Relaxed structures: In2Al5P3As4

In In2Al5P3As4, one As atom in 12 (site 3 of 4) was replaced by S or Sb. All runs used one cell of 42 atoms, in which the atoms and the lattice relaxed.

S substituting for As (site 3 of 4) in In2Al5P3As4 (R3m), 1 in 12, relaxed in r2SCAN:
42
Lattice="-6.0426 -3.4887 0.0232 0 -6.9773 0.0464 0 -2.4793 23.2305" pbc="T T T"
As -4.028 -6.971 2.4
As -0.001 -6.971 2.4
As -2.014 -3.475 2.367
Al -4.029 -9.293 3.23
Al -6.042 -5.805 3.207
Al -2.014 -5.792 3.191
P -2.014 -5.772 5.544
P 0 -2.315 5.545
P -4.028 -9.292 5.591
In -2.014 -8.096 6.48
In -4.029 -4.635 6.509
In 0 -4.635 6.509
P -2.014 -8.107 9.028
P -4.022 -4.657 9.066
P -0.006 -4.657 9.066
In -2.014 -3.432 9.948
In -4.027 -6.982 10.004
In -0.001 -6.982 10.004
As -4.017 -7.136 12.66
As -0.011 -7.136 12.66
S -2.014 -3.672 12.772
Al -4.018 -9.475 13.517
Al -2.014 -5.963 13.54
Al -0.011 -2.497 13.471
As -0.008 -2.487 15.914
As -4.021 -9.465 15.961
As -2.014 -5.975 15.971
Al -6.037 -8.295 16.787
Al -2.014 -8.3 16.797
Al -4.034 -4.807 16.764
As -6.04 -8.309 19.239
As -2.014 -8.309 19.245
As -4.031 -4.82 19.216
Al -2.014 -3.653 20.031
Al -4.029 -7.14 20.058
Al 0 -7.14 20.058
P -4.029 -7.131 22.428
P 0 -7.131 22.428
P -2.014 -3.641 22.401
Al -2.014 -5.961 23.142
Al 0 -2.476 23.125
Al -4.029 -9.453 23.171

S substituting for As (site 3 of 4) in In2Al5P3As4 (R3m), 1 in 12, relaxed in PBEsol (doubtful: it relaxed to a cell whose proportions differ from the given one's by over 8%):
42
Lattice="-6.0377 -3.4833 0.0188 0 -6.9666 0.0375 0 -2.4466 23.1287" pbc="T T T"
As -4.024 -6.969 2.392
As -0.001 -6.969 2.392
As -2.012 -3.482 2.365
Al -4.025 -9.289 3.214
Al -2.012 -5.798 3.185
Al 0 -2.322 3.176
P -2.013 -5.784 5.541
P 0 -2.321 5.536
P -4.025 -9.288 5.574
In -2.013 -8.107 6.466
In -4.025 -4.638 6.48
In 0 -4.638 6.48
P -2.013 -8.117 9.007
P -4.026 -4.662 9.025
P 0 -4.662 9.025
In -2.013 -3.463 9.894
In -4.024 -6.981 9.96
In -0.001 -6.981 9.96
As -4.016 -7.081 12.591
As -0.009 -7.081 12.591
S -2.013 -3.61 12.641
Al -4.011 -9.417 13.43
Al -2.013 -5.901 13.445
Al -0.014 -2.45 13.392
As -0.01 -2.44 15.833
As -4.016 -9.406 15.87
As -2.013 -5.916 15.877
Al -6.031 -8.24 16.694
Al -2.013 -8.241 16.703
Al -4.032 -4.756 16.676
As -6.034 -8.262 19.145
As -4.029 -4.779 19.127
As -2.013 -8.26 19.152
Al -2.013 -3.615 19.94
Al -4.026 -7.096 19.965
Al 0 -7.096 19.965
P -4.026 -7.091 22.333
P -2.013 -3.607 22.309
P -6.037 -10.574 22.352
Al -2.013 -5.925 23.037
Al 0 -2.444 23.023
Al -4.025 -9.411 23.061

Sb substituting for As (site 3 of 4) in In2Al5P3As4 (R3m), 1 in 12, relaxed in r2SCAN:
42
Lattice="-6.0855 -3.5133 -0.0009 -0.0001 -7.0264 -0.0006 0.0021 -2.3402 23.1949" pbc="T T T"
As -2.028 -3.513 2.347
As -4.057 -7.026 2.353
As 0 -7.026 2.353
Al -4.054 -9.37 3.153
Al -2.028 -5.853 3.153
Al -0.002 -2.343 3.154
P -4.047 -9.373 5.51
P -2.028 -5.844 5.51
P -0.009 -2.347 5.511
In -6.072 -8.205 6.436
In -2.028 -8.182 6.437
In -4.069 -4.691 6.436
P -6.063 -8.209 8.981
P -2.028 -8.172 8.982
P -4.077 -4.696 8.981
In -2.028 -3.512 9.826
In -4.056 -7.026 9.948
In 0.001 -7.025 9.949
As -4.056 -7.026 12.611
As 0.001 -7.025 12.611
Sb -2.027 -3.512 12.598
Al -4.164 -9.306 13.477
Al -2.027 -5.979 13.477
Al -5.977 -5.792 13.477
As -4.067 -9.36 15.936
As -2.027 -5.867 15.936
As -6.072 -5.847 15.936
Al -2.027 -8.199 16.74
Al -4.053 -4.681 16.74
Al -0.001 -4.681 16.74
As -2.027 -8.201 19.196
As -4.05 -4.68 19.196
As -0.003 -4.68 19.196
Al -4.056 -7.025 19.993
Al 0.002 -7.025 19.994
Al -2.027 -3.511 20.006
P -6.083 -10.538 22.367
P -4.055 -7.025 22.368
P -2.026 -3.511 22.377
Al -4.056 -9.366 23.088
Al -6.082 -5.853 23.088
Al -2.026 -5.855 23.085

Sb substituting for As (site 3 of 4) in In2Al5P3As4 (R3m), 1 in 12, relaxed in PBEsol (doubtful: it relaxed to a cell whose proportions differ from the given one's by over 8%):
42
Lattice="-6.0731 -3.5062 -0.0002 -0.0001 -7.0122 0.0004 0.0013 -2.3386 23.1289" pbc="T T T"
As -2.024 -3.507 2.349
As -4.049 -7.012 2.358
As 0.001 -7.012 2.358
Al -4.046 -9.351 3.153
Al -2.024 -5.841 3.153
Al -0.003 -2.339 3.152
P -4.038 -9.356 5.506
P -2.024 -5.833 5.506
P -0.01 -2.343 5.506
In -6.059 -8.189 6.42
In -2.024 -8.166 6.422
In -4.062 -4.683 6.42
P -6.053 -8.193 8.952
P -2.024 -8.159 8.953
P -4.068 -4.686 8.952
In -2.024 -3.507 9.794
In -4.048 -7.013 9.907
In 0.001 -7.012 9.907
As -4.048 -7.013 12.554
As 0.001 -7.013 12.554
Sb -2.024 -3.507 12.555
Al -4.157 -9.288 13.428
Al -2.024 -5.97 13.428
Al -5.964 -5.782 13.428
As -4.06 -9.343 15.886
As -2.023 -5.859 15.885
As -6.06 -5.837 15.885
Al -2.024 -8.186 16.688
Al -4.044 -4.673 16.688
Al -0.004 -4.673 16.688
As -2.023 -8.187 19.145
As -4.042 -4.673 19.144
As -0.004 -4.673 19.145
Al -4.048 -7.014 19.944
Al 0.002 -7.014 19.945
Al -2.023 -3.507 19.958
P -6.071 -10.52 22.317
P -4.048 -7.014 22.316
P -2.023 -3.507 22.326
Al -4.049 -9.35 23.028
Al -6.071 -5.844 23.027
Al -2.023 -5.846 23.022
